PbSc2SnO6 (R32)

PbSc2SnO6 was derived from BaAl2HfO6 (R32; itself made from LaAlO3 by substitution) by replacing Hf by Sn, then replacing Ba by Pb, then replacing Al by Sc.

Method
We optimised the atoms and lattice with plane-wave PBEsol in VASP, keeping the symmetry. We then ran r2SCAN (VASP) on the result. For comparison we relaxed it with the machine-learned potential MACE-MPA-0.

Computing times, on virtual CPUs of a shared server
Method | k-points | One run
PBEsol (VASP) | 7×7×7 | 5 min on 1 CPU
r2SCAN (VASP) | 7×7×7 | 4.3 min on 2 CPUs
MACE-MPA-0 | n/a | under 1 s on 1 CPU
One run is the wall time to compute the 10-atom cell from scratch, at fixed geometry with those k-points, plus any analysis of its bands, orbitals and charges, which differs between methods.

A machine-learned potential finds that this structure, once disturbed, distorts and gains at least 110 meV per atom. Spin-orbit coupling is left out of the properties listed below, though the crystal holds Pb.

Structure
data_PbSc2SnO6
_symmetry_space_group_name_H-M 'R32'
_symmetry_Int_Tables_number 155
_cell_length_a 5.639
_cell_length_b 5.639
_cell_length_c 14.078
_cell_angle_alpha 90
_cell_angle_beta 90
_cell_angle_gamma 120
loop_
_atom_site_label
_atom_site_fract_x
_atom_site_fract_y
_atom_site_fract_z
O1 0 0.4251 0
O2 0 0.6481 0.5
Sc1 0 0 0.2546
Pb1 0 0 0
Sn1 0 0 0.5

Properties
Band gap (eV): PBEsol gives 0.98, r2SCAN gives 1.31
Formation energy (eV/atom): PBEsol gives −2.375, MACE-MPA-0 gives −2.418
Volume per atom (Å³): PBEsol gives 12.92, MACE-MPA-0 gives 13.54
Harmonic-mean electron mass (m_e): PBEsol gives 1.627, r2SCAN gives 1.497
Harmonic-mean hole mass (m_e): PBEsol gives 3.16, r2SCAN gives 3.16

In PBEsol the gap is indirect; the valence edge is mainly O p; the conduction edge is mainly O p and Sn s.

Stability
At 0 K, MACE-MPA-0 finds it unstable, with imaginary vibration at the zone centre (down to 174i cm⁻¹).